Crystal record: Rb2KAuO (P4/mmm)

Rb2KAuO was built from K3AuO (Pm-3m) by replacing 66.7% of the K by Rb in an ordered pattern.

How was it computed?
We optimised the atoms and lattice with plane-wave PBEsol in Quantum ESPRESSO, keeping the symmetry. For comparison we relaxed it with the machine-learned potential MACE-MPA-0.

Computing times, on virtual CPUs of a shared server
Method | k-points | One run
PBEsol (Quantum ESPRESSO) | 5×5×5 | 3.2 min on 1 CPU
MACE-MPA-0 | n/a | under 1 s on 1 CPU
One run is the wall time to compute the 5-atom cell from scratch, at fixed geometry with those k-points, plus any analysis of its bands, orbitals and charges, which differs between methods.

Where are the atoms?
The crystal is tetragonal (P4/mmm). Its primitive cell in extended XYZ format, in Å:
5
Lattice="5.4838 0 0 0 5.1586 0 0 0 5.4838" pbc="T T T"
O 2.742 2.579 2.742
Rb 0 2.579 2.742
Rb 2.742 2.579 0
K 2.742 0 2.742
Au 0 0 0

What does the calculation predict?
Property | PBEsol | MACE-MPA-0
Band gap (eV) | 0.17 | n/a
Formation energy (eV/atom) | −0.645 | −0.756
Volume per atom (Å³) | 31.03 | 32.56
Bulk modulus (GPa) | 20 | 15
Shear modulus (GPa) | 11 | 10
Debye temperature from elasticity (K) | 165 | 157

What is known of its stability?
At 0 K, PBEsol finds no imaginary vibration at the zone centre, though local-orbital PBE in the program CP2K finds it unstable, with imaginary vibration at the zone centre (down to 38i cm⁻¹).